Relaxed structures: In5GaAlN7

Biaxial strain was applied to In5GaAlN7 in the (0001) plane. Positive strain is tensile. Indices refer to the conventional cell of the ordered crystal (R3m). The atoms and the rest of the lattice relaxed, so that the only stress is the imposed one.

In5GaAlN7 (R3m), -2.4% biaxial strain in the (0001) plane, relaxed in PBE:
{"group": "R3m", "cell": {"a": 3.369, "c": 60.443}, "sites": [["Al", "3a", 0, 0, 0.9988], ["Ga", "3a", 0, 0, 0.8572], ["In", "3a", 0, 0, 0.1444], ["In", "3a", 0, 0, 0.2869], ["In", "3a", 0, 0, 0.4277], ["In", "3a", 0, 0, 0.5703], ["In", "3a", 0, 0, 0.711], ["N", "3a", 0, 0, 0.1087], ["N", "3a", 0, 0, 0.2513], ["N", "3a", 0, 0, 0.392], ["N", "3a", 0, 0, 0.5341], ["N", "3a", 0, 0, 0.6746], ["N", "3a", 0, 0, 0.8251], ["N", "3a", 0, 0, 0.9678]]}

In5GaAlN7 (R3m), -1.2% biaxial strain in the (0001) plane, relaxed in PBE:
{"group": "R3m", "cell": {"a": 3.41, "c": 60.031}, "sites": [["Al", "3a", 0, 0, 0.0012], ["Ga", "3a", 0, 0, 0.1427], ["In", "3a", 0, 0, 0.2888], ["In", "3a", 0, 0, 0.4295], ["In", "3a", 0, 0, 0.5721], ["In", "3a", 0, 0, 0.7129], ["In", "3a", 0, 0, 0.8555], ["N", "3a", 0, 0, 0.0324], ["N", "3a", 0, 0, 0.1751], ["N", "3a", 0, 0, 0.3255], ["N", "3a", 0, 0, 0.466], ["N", "3a", 0, 0, 0.6081], ["N", "3a", 0, 0, 0.7489], ["N", "3a", 0, 0, 0.8915]]}

In5GaAlN7 (R3m), +1.2% biaxial strain in the (0001) plane, relaxed in PBE:
{"group": "R3m", "cell": {"a": 3.493, "c": 59.238}, "sites": [["Al", "3a", 0, 0, 0.0011], ["Ga", "3a", 0, 0, 0.1426], ["In", "3a", 0, 0, 0.2883], ["In", "3a", 0, 0, 0.4291], ["In", "3a", 0, 0, 0.5717], ["In", "3a", 0, 0, 0.7126], ["In", "3a", 0, 0, 0.8551], ["N", "3a", 0, 0, 0.0328], ["N", "3a", 0, 0, 0.1755], ["N", "3a", 0, 0, 0.3257], ["N", "3a", 0, 0, 0.4662], ["N", "3a", 0, 0, 0.6084], ["N", "3a", 0, 0, 0.7492], ["N", "3a", 0, 0, 0.8918]]}

In5GaAlN7 (R3m), +2.4% biaxial strain in the (0001) plane, relaxed in PBE:
{"group": "R3m", "cell": {"a": 3.534, "c": 58.856}, "sites": [["Al", "3a", 0, 0, 0.0011], ["Ga", "3a", 0, 0, 0.1426], ["In", "3a", 0, 0, 0.2881], ["In", "3a", 0, 0, 0.4289], ["In", "3a", 0, 0, 0.5715], ["In", "3a", 0, 0, 0.7124], ["In", "3a", 0, 0, 0.855], ["N", "3a", 0, 0, 0.033], ["N", "3a", 0, 0, 0.1757], ["N", "3a", 0, 0, 0.3257], ["N", "3a", 0, 0, 0.4663], ["N", "3a", 0, 0, 0.6085], ["N", "3a", 0, 0, 0.7494], ["N", "3a", 0, 0, 0.892]]}

In5GaAlN7 (R3m), +2.4% biaxial strain in the (0001) plane, other dimensions held, relaxed in PBE:
{"group": "R3m", "cell": {"a": 3.534, "c": 59.647}, "sites": [["Al", "3a", 0, 0, 0.0012], ["Ga", "3a", 0, 0, 0.1427], ["In", "3a", 0, 0, 0.2882], ["In", "3a", 0, 0, 0.429], ["In", "3a", 0, 0, 0.5716], ["In", "3a", 0, 0, 0.7125], ["In", "3a", 0, 0, 0.8551], ["N", "3a", 0, 0, 0.0328], ["N", "3a", 0, 0, 0.1756], ["N", "3a", 0, 0, 0.3256], ["N", "3a", 0, 0, 0.4662], ["N", "3a", 0, 0, 0.6084], ["N", "3a", 0, 0, 0.7493], ["N", "3a", 0, 0, 0.8919]]}
